Relaxed structures: Cs2AgF4

Films of Cs2AgF4 were cut with (001) or (100) faces. Each has the bulk's composition, and bare surfaces. The in-plane lattice was held at the bulk's, and all atoms relaxed.

Cs2AgF4 (I4/mmm), relaxed in r2SCAN (our DFT code):
{"group": "I4/mmm", "cell": {"a": 4.449, "c": 14.616}, "sites": [["Ag", "2a", 0, 0, 0], ["Cs", "4e", 0, 0, 0.3549], ["F", "4c", 0, 0.5, 0], ["F", "4e", 0, 0, 0.1494]]}

Cs2AgF4 (I4/mmm), relaxed in PBEsol (our DFT code):
{"group": "I4/mmm", "cell": {"a": 4.444, "c": 14.398}, "sites": [["Ag", "2a", 0, 0, 0], ["Cs", "4e", 0, 0, 0.356], ["F", "4c", 0, 0.5, 0], ["F", "4e", 0, 0, 0.1504]]}

Cs2AgF4 (I4/mmm), relaxed in LDA (CP2K):
{"group": "I4/mmm", "cell": {"a": 4.35, "c": 14.237}, "sites": [["Ag", "2a", 0, 0, 0], ["Cs", "4e", 0, 0, 0.3548], ["F", "4c", 0, 0.5, 0], ["F", "4e", 0, 0, 0.1523]]}

The (001) surface of Cs2AgF4 (I4/mmm), 14.4 Å film, relaxed in r2SCAN (our DFT code):
14
Lattice="4.4499 0.0002 0 -0.0002 4.4499 0 0 0 24.5445" pbc="T T F"
F 2.225 2.225 6.449
Cs 0 0 6.502
F 2.225 0 8.61
F 0 2.225 8.61
Ag 2.225 2.225 8.618
Cs 0 0 10.741
F 2.225 2.225 10.806
F 0 0 13.739
Cs 2.225 2.225 13.804
Ag 0 0 15.926
F 2.225 0 15.934
F 0 2.225 15.934
Cs 2.225 2.225 18.043
F 0 0 18.095

The (001) surface of Cs2AgF4 (I4/mmm), 14.4 Å film, relaxed in PBEsol (our DFT code):
14
Lattice="4.4408 0.0002 0 -0.0002 4.4408 0 0 0 24.5445" pbc="T T F"
F 2.22 2.22 6.518
Cs 0 0 6.595
F 2.22 0 8.66
F 0 2.22 8.66
Ag 2.22 2.22 8.67
Cs 0 0 10.748
F 2.22 2.22 10.84
F 0 0 13.704
Cs 2.22 2.22 13.797
Ag 0 0 15.875
F 2.22 0 15.884
F 0 2.22 15.884
Cs 2.22 2.22 17.949
F 0 0 18.026

The (001) surface of Cs2AgF4 (I4/mmm), 14.4 Å film, relaxed in LDA (CP2K):
14
Lattice="4.3505 0.0002 0 -0.0002 4.3505 0 0 0 24.5445" pbc="T T F"
F 2.175 2.175 6.57
Cs 0 0 6.656
F 2.175 0 8.713
F 0 2.175 8.713
Ag 2.175 2.175 8.72
Cs 0 0 10.784
F 2.175 2.175 10.887
F 0 0 13.657
Cs 2.175 2.175 13.761
Ag 0 0 15.824
F 2.175 0 15.831
F 0 2.175 15.831
Cs 2.175 2.175 17.889
F 0 0 17.974

The (100) surface of Cs2AgF4 (I4/mmm), 11.1 Å film, relaxed in r2SCAN (our DFT code):
35
Lattice="14.6167 0 0 0 4.4499 0 0 0 21.8801" pbc="T T F"
F 0 0.001 6.518
F 7.308 0.001 6.507
Ag 7.308 2.226 6.494
F 5.254 2.226 6.585
F 9.363 2.226 6.585
Cs 2.173 2.226 6.668
Cs 12.444 2.226 6.668
Ag 0 0.001 8.731
F 2.292 0.001 8.668
Cs 5.215 0.001 8.717
Cs 9.402 0.001 8.717
F 12.324 0.001 8.668
F 0 2.226 8.742
F 7.308 2.226 8.908
F 0 0.001 10.94
F 7.308 0.001 10.94
Cs 2.151 2.226 10.94
F 5.041 2.226 10.94
Ag 7.308 2.226 10.94
F 9.576 2.226 10.94
Cs 12.466 2.226 10.94
F 7.308 2.226 12.972
Ag 0 0.001 13.15
F 0 2.226 13.138
F 2.292 0.001 13.212
Cs 5.215 0.001 13.163
Cs 9.402 0.001 13.163
F 12.324 0.001 13.212
Cs 2.173 2.226 15.213
Cs 12.444 2.226 15.213
F 5.254 2.226 15.295
F 9.363 2.226 15.295
F 0 0.001 15.362
F 7.308 0.001 15.373
Ag 7.308 2.226 15.386

The (100) surface of Cs2AgF4 (I4/mmm), 11.1 Å film, relaxed in PBEsol (our DFT code):
35
Lattice="14.4108 0 0 0 4.4408 0 0 0 21.8801" pbc="T T F"
F 0 0.001 6.511
F 7.205 0.001 6.515
Ag 7.205 2.221 6.501
F 5.159 2.221 6.6
F 9.252 2.221 6.6
Cs 2.132 2.221 6.684
Cs 12.279 2.221 6.684
Ag 0 0.001 8.724
F 2.265 0.001 8.666
Cs 5.158 0.001 8.709
Cs 9.253 0.001 8.709
F 12.146 0.001 8.666
F 0 2.221 8.742
F 7.205 2.221 8.908
F 0 0.001 10.94
F 7.205 0.001 10.94
Cs 2.108 2.221 10.94
F 4.96 2.221 10.94
Ag 7.205 2.221 10.94
F 9.451 2.221 10.94
Cs 12.303 2.221 10.94
F 7.205 2.221 12.972
F 0 2.221 13.138
Ag 0 0.001 13.156
F 2.265 0.001 13.214
Cs 5.158 0.001 13.171
Cs 9.253 0.001 13.171
F 12.146 0.001 13.214
Cs 2.132 2.221 15.196
Cs 12.279 2.221 15.196
F 5.159 2.221 15.28
F 9.252 2.221 15.28
F 0 0.001 15.369
F 7.205 0.001 15.365
Ag 7.205 2.221 15.38

The (100) surface of Cs2AgF4 (I4/mmm), 11.1 Å film, relaxed in LDA (CP2K):
35
Lattice="14.234 0 0 0 4.3505 0 0 0 21.8801" pbc="T T F"
F 0 0.001 6.56
F 7.117 0.001 6.586
Ag 7.117 2.176 6.567
Cs 2.114 2.176 6.747
F 5.068 2.176 6.701
F 9.166 2.176 6.701
Cs 12.12 2.176 6.747
F 2.231 0.001 8.717
F 12.003 0.001 8.717
Ag 0 0.001 8.752
Cs 5.091 0.001 8.759
Cs 9.143 0.001 8.759
F 0 2.176 8.781
F 7.117 2.176 8.894
F 0 0.001 10.94
F 7.117 0.001 10.94
Cs 2.079 2.176 10.94
F 4.9 2.176 10.94
Ag 7.117 2.176 10.94
F 9.334 2.176 10.94
Cs 12.155 2.176 10.94
F 7.117 2.176 12.986
Ag 0 0.001 13.128
Cs 5.091 0.001 13.121
Cs 9.143 0.001 13.121
F 0 2.176 13.099
F 2.231 0.001 13.163
F 12.003 0.001 13.163
Cs 2.114 2.176 15.133
Cs 12.12 2.176 15.133
F 5.068 2.176 15.179
F 9.166 2.176 15.179
F 0 0.001 15.32
F 7.117 0.001 15.295
Ag 7.117 2.176 15.313
